Relaxed structures: GaAl7As4Sb4

One point defect at a time was put into GaAl7As4Sb4: Ga-on-Al antisite (site 3 of 7); Ga-on-Al antisite (site 6 of 7); As vacancy (site 1 of 4). The perfect cell has 48 atoms. Its lattice was held, and the atoms relaxed.

GaAl7As4Sb4 (R3m), relaxed in r2SCAN:
{"group": "R3m", "cell": {"a": 4.188, "c": 82.246}, "sites": [["Al", "3a", 0, 0, 0.0019], ["Al", "3a", 0, 0, 0.1245], ["Al", "3a", 0, 0, 0.2518], ["Al", "3a", 0, 0, 0.3743], ["Al", "3a", 0, 0, 0.6295], ["Al", "3a", 0, 0, 0.7467], ["Al", "3a", 0, 0, 0.8741], ["As", "3a", 0, 0, 0.3444], ["As", "3a", 0, 0, 0.4668], ["As", "3a", 0, 0, 0.7168], ["As", "3a", 0, 0, 0.9719], ["Ga", "3a", 0, 0, 0.4967], ["Sb", "3a", 0, 0, 0.0921], ["Sb", "3a", 0, 0, 0.2195], ["Sb", "3a", 0, 0, 0.5971], ["Sb", "3a", 0, 0, 0.8418]]}

A neutral Ga-on-Al antisite (site 3 of 7) in GaAl7As4Sb4 (R3m), 48-atom cell, relaxed in r2SCAN:
48
Lattice="-6.2816 -3.6267 0 0 -7.2534 0 2.0939 1.2089 27.4155" pbc="T T T"
Al -4.187 -7.254 0.161
Al -2.094 -3.627 0.161
Al 0 0 0.161
As -4.189 -4.836 0.911
As 0 -4.834 0.911
As -2.092 -1.21 0.911
Al -4.191 -4.838 3.378
Al 0 -4.831 3.378
Al -2.09 -1.211 3.378
As -2.094 -6.044 4.117
As -4.188 -2.418 4.117
As 0 -2.418 4.136
Al -2.094 -6.045 6.577
Al -4.188 -2.418 6.577
Ga 0 -2.418 6.605
Sb -4.19 -7.252 7.568
Sb -2.092 -3.625 7.568
Sb 0 -0.003 7.568
Al -4.189 -7.252 10.236
Al -2.092 -3.626 10.236
Al 0 -0.002 10.236
As -4.187 -4.835 10.975
As 0 -4.836 10.975
As -2.094 -1.209 10.975
Ga -4.187 -4.835 13.437
Ga 0 -4.836 13.437
Ga -2.094 -1.209 13.437
Sb -2.094 -6.044 14.4
Sb -4.188 -2.418 14.4
Sb 0 -2.418 14.399
Al -2.094 -6.044 17.063
Al -4.188 -2.418 17.063
Al 0 -2.418 17.062
Sb -4.188 -7.253 18.049
Sb -2.094 -3.627 18.049
Sb 0 0 18.049
Al -4.188 -7.253 20.71
Al -2.094 -3.627 20.71
Al 0 0 20.71
Sb -4.188 -4.836 21.696
Sb 0 -4.836 21.695
Sb -2.094 -1.209 21.695
Al -4.188 -4.836 24.362
Al 0 -4.836 24.361
Al -2.094 -1.209 24.361
As -2.094 -6.045 25.109
As -4.188 -2.417 25.109
As 0 -2.418 25.109

A neutral Ga-on-Al antisite (site 3 of 7) in GaAl7As4Sb4 (R3m), 48-atom cell, relaxed in PBEsol:
48
Lattice="-6.2687 -3.6192 0 0 -7.2385 0 2.0896 1.2064 27.3513" pbc="T T T"
Al -4.179 -7.239 0.162
Al 0 -7.238 0.162
Al -2.09 -3.62 0.162
As -4.181 -4.827 0.906
As 0 -4.824 0.906
As -2.088 -1.208 0.906
Al -4.184 -4.828 3.372
Al 0 -4.821 3.372
Al -2.085 -1.209 3.372
As -2.09 -6.032 4.103
As -4.179 -2.413 4.103
As 0 -2.413 4.128
Al -2.09 -6.032 6.562
Al -4.179 -2.413 6.562
Ga 0 -2.413 6.59
Sb -4.183 -7.237 7.553
Sb -2.086 -3.617 7.553
Sb 0 -0.004 7.553
Al -4.18 -7.238 10.213
Al -2.088 -3.618 10.213
Al 0 -0.002 10.213
As -4.178 -4.825 10.948
As 0 -4.826 10.948
As -2.09 -1.206 10.948
Ga -4.178 -4.825 13.405
Ga 0 -4.826 13.405
Ga -2.09 -1.206 13.405
Sb -2.089 -6.032 14.366
Sb -4.179 -2.413 14.366
Sb 0 -2.413 14.364
Al -2.089 -6.032 17.02
Al -4.179 -2.413 17.02
Al 0 -2.413 17.019
Sb -4.179 -7.238 18.008
Sb -2.089 -3.619 18.008
Sb 0 0 18.008
Al -4.179 -7.238 20.661
Al -2.09 -3.619 20.661
Al 0 0 20.661
Sb -4.179 -4.826 21.648
Sb 0 -4.826 21.647
Sb -2.09 -1.206 21.647
Al -4.179 -4.826 24.307
Al 0 -4.826 24.305
Al -2.09 -1.207 24.305
As -2.089 -6.033 25.048
As -4.179 -2.412 25.048
As -0.001 -2.413 25.048

A neutral Ga-on-Al antisite (site 6 of 7) in GaAl7As4Sb4 (R3m), 48-atom cell, relaxed in r2SCAN:
48
Lattice="-6.2816 -3.6267 0 0 -7.2534 0 2.0939 1.2089 27.4155" pbc="T T T"
Al -4.188 -7.253 0.154
Al -2.094 -3.627 0.154
Al 0 0 0.154
As -4.188 -4.836 0.905
As 0 -4.836 0.905
As -2.094 -1.209 0.904
Al -4.188 -4.836 3.372
Al 0 -4.836 3.372
Al -2.094 -1.209 3.371
As -2.094 -6.045 4.119
As -4.188 -2.418 4.119
As 0 -2.418 4.119
Al -2.094 -6.045 6.585
Al -4.188 -2.418 6.585
Al 0 -2.418 6.585
Sb -4.188 -7.253 7.575
Sb -2.094 -3.627 7.575
Sb 0 0 7.576
Al -4.188 -7.253 10.242
Al -2.094 -3.627 10.242
Al 0 0 10.243
As -4.187 -4.836 10.982
As 0 -4.835 10.982
As -2.094 -1.209 10.982
Ga -4.187 -4.836 13.444
Ga 0 -4.835 13.444
Ga -2.095 -1.209 13.444
Sb -2.092 -6.045 14.407
Sb -4.189 -2.419 14.407
Sb 0 -2.416 14.407
Al -2.09 -6.047 17.071
Al -4.191 -2.42 17.071
Al 0 -2.413 17.071
Sb -4.188 -7.253 18.048
Sb -2.094 -3.627 18.048
Sb 0 0 18.069
Al -4.188 -7.253 20.705
Al -2.094 -3.627 20.705
Ga 0 0 20.718
Sb -4.193 -4.833 21.687
Sb 0 -4.841 21.687
Sb -2.089 -1.206 21.687
Al -4.19 -4.834 24.354
Al 0 -4.838 24.354
Al -2.092 -1.208 24.354
As -2.095 -6.044 25.102
As -4.187 -2.417 25.102
As 0 -2.419 25.102

A neutral Ga-on-Al antisite (site 6 of 7) in GaAl7As4Sb4 (R3m), 48-atom cell, relaxed in PBEsol:
48
Lattice="-6.2687 -3.6192 0 0 -7.2385 0 2.0896 1.2064 27.3513" pbc="T T T"
Al -4.18 -7.238 0.155
Al -2.09 -3.62 0.155
Al 0 0 0.155
As -4.179 -4.826 0.9
As 0 -4.826 0.9
As -2.09 -1.207 0.898
Al -4.179 -4.826 3.365
Al 0 -4.826 3.365
Al -2.09 -1.207 3.364
As -2.09 -6.032 4.106
As -4.179 -2.413 4.106
As 0 -2.413 4.106
Al -2.089 -6.032 6.569
Al -4.179 -2.413 6.569
Al 0 -2.413 6.569
Sb -4.179 -7.239 7.56
Sb -2.09 -3.619 7.56
Sb 0 0 7.561
Al -4.179 -7.238 10.219
Al -2.089 -3.619 10.219
Al 0 0 10.221
As -4.178 -4.826 10.956
As 0 -4.825 10.956
As -2.09 -1.207 10.956
Ga -4.178 -4.826 13.413
Ga 0 -4.824 13.413
Ga -2.09 -1.207 13.413
Sb -2.087 -6.033 14.374
Sb -4.181 -2.414 14.374
Sb 0 -2.41 14.374
Al -2.084 -6.035 17.03
Al -4.184 -2.416 17.03
Al 0 -2.407 17.03
Sb -4.179 -7.238 18.006
Sb -2.089 -3.619 18.006
Sb 0 0 18.033
Al -4.179 -7.239 20.655
Al -2.09 -3.619 20.655
Ga 0 0 20.672
Sb -4.185 -4.823 21.638
Sb 0 -4.832 21.638
Sb -2.084 -1.203 21.638
Al -4.181 -4.825 24.297
Al 0 -4.828 24.297
Al -2.088 -1.205 24.297
As -2.091 -6.032 25.04
As -4.179 -2.412 25.04
As 0 -2.414 25.04

A neutral As vacancy (site 1 of 4) in GaAl7As4Sb4 (R3m), 48-atom cell, spin-polarized, relaxed in r2SCAN:
47
Lattice="-6.2816 -3.6267 0 0 -7.2534 0 2.0939 1.2089 27.4155" pbc="T T T"
Al -3.928 -7.104 0.139
Al 0.026 -7.11 0.384
Al -1.957 -3.676 0.384
As -4.155 -4.79 0.938
As -2.038 -1.204 0.938
Al -0.173 -4.936 2.882
Al -2.18 -8.504 3.38
Al -4.267 -4.889 3.38
As -4.334 -9.686 3.979
As -2.154 -6.079 4.047
As -0.086 -2.537 3.979
Al -4.287 -9.681 6.462
Al -2.121 -6.06 6.514
Al -0.059 -2.499 6.462
Sb -4.232 -7.279 7.498
Sb -2.177 -3.637 7.489
Sb -0.05 -0.067 7.489
Al -4.219 -7.272 10.181
Al -2.134 -3.639 10.175
Al -0.031 -0.028 10.175
As -2.124 -8.479 10.947
As -4.217 -4.854 10.947
As -0.034 -4.855 10.928
Ga -4.203 -4.843 13.42
Ga -0.016 -4.845 13.406
Ga -2.108 -1.218 13.42
Sb -4.203 -9.675 14.4
Sb -2.105 -6.051 14.398
Sb -0.011 -2.429 14.4
Al -4.177 -9.658 17.082
Al -2.082 -6.038 17.078
Al 0.016 -2.415 17.082
Sb -4.168 -7.242 18.102
Sb -2.081 -3.618 18.084
Sb 0.014 0.007 18.084
Al -4.136 -7.224 20.787
Al -2.061 -3.603 20.761
Al 0.037 0.017 20.761
Sb -4.151 -4.797 21.789
Sb 0.041 -4.812 21.753
Sb -2.043 -1.197 21.789
Al 0.089 -4.784 24.43
Al -4.146 -4.766 24.48
Al -2.013 -1.208 24.48
As -2.044 -6.016 25.137
As -4.129 -9.584 25.282
As 0.105 -2.411 25.282

A neutral As vacancy (site 1 of 4) in GaAl7As4Sb4 (R3m), 48-atom cell, spin-polarized, relaxed in PBEsol:
47
Lattice="-6.2687 -3.6192 0 0 -7.2385 0 2.0896 1.2064 27.3513" pbc="T T T"
Al -4.234 -7.27 0.339
Al 0.002 -7.149 0.357
Al -2.011 -3.663 0.357
As -4.177 -4.823 0.918
As -2.086 -1.206 0.918
Al -0.012 -4.833 2.78
Al -4.184 -4.829 3.358
Al -2.095 -1.209 3.358
As -4.249 -9.617 3.956
As -2.033 -6 3.962
As -0.005 -2.49 3.956
Al -4.229 -9.625 6.43
Al -2.046 -6.007 6.435
Al -0.002 -2.469 6.43
Sb -4.152 -7.223 7.458
Sb -2.123 -3.602 7.456
Sb -0.002 -0.038 7.456
Al -4.174 -7.235 10.136
Al -2.098 -3.615 10.133
Al -0.001 -0.01 10.133
As -4.18 -4.826 10.911
As -0.002 -4.827 10.886
As -2.09 -1.207 10.911
Ga -4.179 -4.825 13.379
Ga -0.001 -4.826 13.36
Ga -2.089 -1.207 13.379
Sb -4.182 -9.648 14.366
Sb -2.088 -6.031 14.366
Sb 0.001 -2.417 14.366
Al -4.18 -9.643 17.045
Al -2.093 -6.034 17.045
Al 0.007 -2.418 17.045
Sb -4.176 -7.237 18.081
Sb -2.09 -3.618 18.051
Sb 0.001 -0.001 18.051
Al -2.089 -3.618 20.727
Al 0.001 0 20.727
Al -4.176 -7.237 20.768
Sb -0.01 -4.832 21.75
Sb -4.178 -4.81 21.753
Sb -2.075 -1.213 21.753
Al -4.178 -4.807 24.441
Al -0.008 -4.83 24.437
Al -2.073 -1.215 24.441
As -4.177 -9.604 25.211
As -2.124 -6.052 25.199
As 0.042 -2.434 25.211
